Relaxed structures: In3Ga3WO12

In In3Ga3WO12, every In atom was replaced by Al or Sc. Each began in the structure of In3Ga3WO12, and the atoms and the lattice relaxed within its symmetry.

In3Ga3WO12 (R3), relaxed in optB86b-vdW (VASP):
{"group": "R3", "cell": {"a": 9.362, "c": 8.641}, "sites": [["Ga", "9b", 0.0157, 0.2227, 0.6474], ["In", "9b", 0.118, 0.7059, 0.0204], ["O", "9b", 0.0244, 0.2409, 0.4024], ["O", "9b", 0.0402, 0.1859, 0.8698], ["O", "9b", 0.1446, 0.6773, 0.2753], ["O", "9b", 0.1673, 0.6741, 0.7883], ["W", "3a", 0, 0, 0.9892]]}

In3Ga3WO12 (R3), relaxed in revTPSS (VASP):
{"group": "R3", "cell": {"a": 9.354, "c": 8.649}, "sites": [["Ga", "9b", 0.0162, 0.2232, 0.6472], ["In", "9b", 0.1177, 0.7065, 0.0205], ["O", "9b", 0.0254, 0.2422, 0.4033], ["O", "9b", 0.0443, 0.1878, 0.8696], ["O", "9b", 0.1454, 0.6778, 0.275], ["O", "9b", 0.1685, 0.6752, 0.7882], ["W", "3a", 0, 0, 0.9885]]}

In3Ga3WO12 (R3), relaxed in LDA (SIESTA):
{"group": "R3", "cell": {"a": 9.248, "c": 8.558}, "sites": [["Ga", "9b", 0.0182, 0.2262, 0.6465], ["In", "9b", 0.1178, 0.7047, 0.021], ["O", "9b", 0.0246, 0.2399, 0.4029], ["O", "9b", 0.0386, 0.187, 0.8701], ["O", "9b", 0.1453, 0.6789, 0.2759], ["O", "9b", 0.1681, 0.6761, 0.7874], ["W", "3a", 0, 0, 0.9885]]}

Al3Ga3WO12 (R3), relaxed in PBE (Quantum ESPRESSO):
{"group": "R3", "cell": {"a": 8.839, "c": 8.267}, "sites": [["Al", "9b", 0.1144, 0.6858, 0.0306], ["Ga", "9b", 0.0199, 0.2413, 0.6375], ["O", "9b", 0.0017, 0.8191, 0.1284], ["O", "9b", 0.0035, 0.1831, 0.8727], ["O", "9b", 0.0108, 0.2008, 0.3858], ["O", "9b", 0.1268, 0.6774, 0.2767], ["W", "3a", 0, 0, 0.0048]]}

Al3Ga3WO12 (R3), relaxed in optB86b-vdW (VASP):
{"group": "R3", "cell": {"a": 8.792, "c": 8.239}, "sites": [["Al", "9b", 0.1141, 0.6861, 0.0306], ["Ga", "9b", 0.0195, 0.2411, 0.6372], ["O", "9b", 0.001, 0.8176, 0.1289], ["O", "9b", 0.0045, 0.1846, 0.8725], ["O", "9b", 0.0109, 0.2007, 0.3853], ["O", "9b", 0.1277, 0.6772, 0.2774], ["W", "3a", 0, 0, 0.0044]]}

Al3Ga3WO12 (R3), relaxed in revTPSS (VASP):
{"group": "R3", "cell": {"a": 8.779, "c": 8.236}, "sites": [["Al", "9b", 0.1136, 0.6862, 0.031], ["Ga", "9b", 0.0192, 0.2417, 0.6368], ["O", "9b", 0.0011, 0.8176, 0.1292], ["O", "9b", 0.0051, 0.1851, 0.872], ["O", "9b", 0.0108, 0.2005, 0.3855], ["O", "9b", 0.1275, 0.677, 0.2775], ["W", "3a", 0, 0, 0.0043]]}

Sc3Ga3WO12 (R3), relaxed in PBE (Quantum ESPRESSO):
{"group": "R3", "cell": {"a": 9.264, "c": 8.553}, "sites": [["Ga", "9b", 0.012, 0.2193, 0.6456], ["O", "9b", 0.0259, 0.2384, 0.3981], ["O", "9b", 0.0533, 0.1918, 0.8733], ["O", "9b", 0.1391, 0.6748, 0.2701], ["O", "9b", 0.1673, 0.6748, 0.7943], ["Sc", "9b", 0.1174, 0.7155, 0.0203], ["W", "3a", 0, 0, 0.9951]]}

Sc3Ga3WO12 (R3), relaxed in optB86b-vdW (VASP):
{"group": "R3", "cell": {"a": 9.176, "c": 8.546}, "sites": [["Ga", "9b", 0.0135, 0.2233, 0.6444], ["O", "9b", 0.027, 0.235, 0.396], ["O", "9b", 0.0466, 0.1932, 0.8739], ["O", "9b", 0.1394, 0.6745, 0.272], ["O", "9b", 0.1662, 0.6751, 0.7939], ["Sc", "9b", 0.1166, 0.7114, 0.0216], ["W", "3a", 0, 0, 0.9947]]}

Sc3Ga3WO12 (R3), relaxed in revTPSS (VASP):
{"group": "R3", "cell": {"a": 9.188, "c": 8.564}, "sites": [["Ga", "9b", 0.0142, 0.2235, 0.6444], ["O", "9b", 0.0278, 0.2372, 0.3977], ["O", "9b", 0.0501, 0.1943, 0.8734], ["O", "9b", 0.1405, 0.6753, 0.2717], ["O", "9b", 0.1676, 0.676, 0.7936], ["Sc", "9b", 0.1163, 0.712, 0.0214], ["W", "3a", 0, 0, 0.9937]]}

Sc3Ga3WO12 (R3), relaxed in LDA (SIESTA):
{"group": "R3", "cell": {"a": 9.042, "c": 8.442}, "sites": [["Ga", "9b", 0.0154, 0.2271, 0.6426], ["O", "9b", 0.0277, 0.2325, 0.3952], ["O", "9b", 0.0435, 0.1947, 0.875], ["O", "9b", 0.1389, 0.6754, 0.2725], ["O", "9b", 0.1661, 0.6759, 0.794], ["Sc", "9b", 0.1161, 0.7103, 0.0224], ["W", "3a", 0, 0, 0.995]]}

Sc3Ga3WO12 (R3), held on the lattice of In3Ga3WO12, relaxed in PBE (Quantum ESPRESSO):
{"group": "R3", "cell": {"a": 9.464, "c": 8.648}, "sites": [["Ga", "9b", 0.0102, 0.2132, 0.6452], ["O", "9b", 0.0194, 0.2489, 0.404], ["O", "9b", 0.0659, 0.1889, 0.8734], ["O", "9b", 0.1399, 0.6754, 0.2653], ["O", "9b", 0.1716, 0.6778, 0.7965], ["Sc", "9b", 0.1188, 0.7295, 0.0166], ["W", "3a", 0, 0, 0.9969]]}

Sc3Ga3WO12 (R3), held on the lattice of In3Ga3WO12, relaxed in optB86b-vdW (VASP):
{"group": "R3", "cell": {"a": 9.362, "c": 8.641}, "sites": [["Ga", "9b", 0.0107, 0.2159, 0.647], ["O", "9b", 0.0248, 0.2419, 0.3995], ["O", "9b", 0.0588, 0.1912, 0.8728], ["O", "9b", 0.1395, 0.6746, 0.2686], ["O", "9b", 0.1679, 0.6747, 0.7946], ["Sc", "9b", 0.118, 0.719, 0.019], ["W", "3a", 0, 0, 0.9955]]}

Sc3Ga3WO12 (R3), held on the lattice of In3Ga3WO12, relaxed in revTPSS (VASP):
{"group": "R3", "cell": {"a": 9.354, "c": 8.649}, "sites": [["Ga", "9b", 0.0115, 0.217, 0.647], ["O", "9b", 0.0262, 0.2428, 0.4003], ["O", "9b", 0.0598, 0.1921, 0.8724], ["O", "9b", 0.1404, 0.6751, 0.2689], ["O", "9b", 0.1687, 0.6751, 0.794], ["Sc", "9b", 0.1174, 0.7176, 0.0192], ["W", "3a", 0, 0, 0.9945]]}

Sc3Ga3WO12 (R3), held on the lattice of In3Ga3WO12, relaxed in LDA (SIESTA):
{"group": "R3", "cell": {"a": 9.247, "c": 8.559}, "sites": [["Ga", "9b", 0.0117, 0.2179, 0.6464], ["O", "9b", 0.0257, 0.2401, 0.3993], ["O", "9b", 0.0584, 0.1927, 0.8734], ["O", "9b", 0.1385, 0.6753, 0.2687], ["O", "9b", 0.1673, 0.6743, 0.7944], ["Sc", "9b", 0.1176, 0.7176, 0.0192], ["W", "3a", 0, 0, 0.9957]]}
